BaAg4As2 (P42/mnm)

The starting structure is a calculated one from the Alexandria database (agm005974140).

How was it computed?
We optimised the atoms and lattice with plane-wave r2SCAN in our DFT code, keeping the symmetry. We then ran the hybrid HSE06 (our DFT code) on the result. For comparison we relaxed it with PBEsol (our DFT code) and the machine-learned potential PET-MAD-S 1.6.

Computing times, on virtual CPUs of a shared AMD EPYC server
Method | k-points | One run
r2SCAN (our DFT code) | 4×4×7 | 1.8 min on 1 CPU
r2SCAN (VASP) | 4×4×7 | not given
PBEsol (our DFT code) | 4×4×7 | 55 s on 1 CPU
r2SCAN+SOC (our DFT code) | 4×4×7 | 56 s on 4 CPUs
OFR2 (VASP) | 4×4×7 | not given
HISS (our DFT code) | 4×4×7 | 61 s on 8 CPUs
HSE06 (our DFT code) | 4×4×7 | 63 s on 8 CPUs
PET-MAD-S 1.6 | n/a | under 1 s on 1 CPU
One run is the wall time to compute the 14-atom cell from scratch, at fixed geometry with those k-points, plus any analysis of its bands, orbitals and charges, which differs between methods.

HSE06 tends to make a metal's bands too wide and its moments too large, so a GGA is often nearer to measurement. The density of states is a broadened average over interpolated bands, and can be 20% or more from the value at the Fermi level itself.

Where are the atoms?
data_BaAg4As2
_symmetry_space_group_name_H-M 'P42/mnm'
_symmetry_Int_Tables_number 136
_cell_length_a 8.314
_cell_length_b 8.314
_cell_length_c 4.36
_cell_angle_alpha 90
_cell_angle_beta 90
_cell_angle_gamma 90
loop_
_atom_site_label
_atom_site_fract_x
_atom_site_fract_y
_atom_site_fract_z
As1 0.2816 0.2816 0
Ag1 0.1574 0.5859 0
Ba1 0 0 0

What does the calculation predict?
Property | r2SCAN | HSE06 | PBEsol | PET-MAD-S 1.6
Formation energy (eV/atom) | −0.407 | n/a | −0.354 | −0.411
Volume per atom (Å³) | 21.53 | n/a | 20.54 | 21.62
Bulk modulus (GPa) | n/a | n/a | 79 | 62
Density of states within 0.4 eV of E_F (states/eV per atom) | 0.19 | 0.15 | 0.24 | n/a
Shear modulus (GPa) | n/a | n/a | 32 | 26
Debye temperature from elasticity (K) | n/a | n/a | 239 | 216
Highest phonon at Γ (cm⁻¹) | n/a | n/a | 171 | 157

It has no band gap in r2SCAN. It has none in HISS or HSE06 either.

What is known of its stability?
At 0 K, PBEsol finds no imaginary vibration at the zone centre.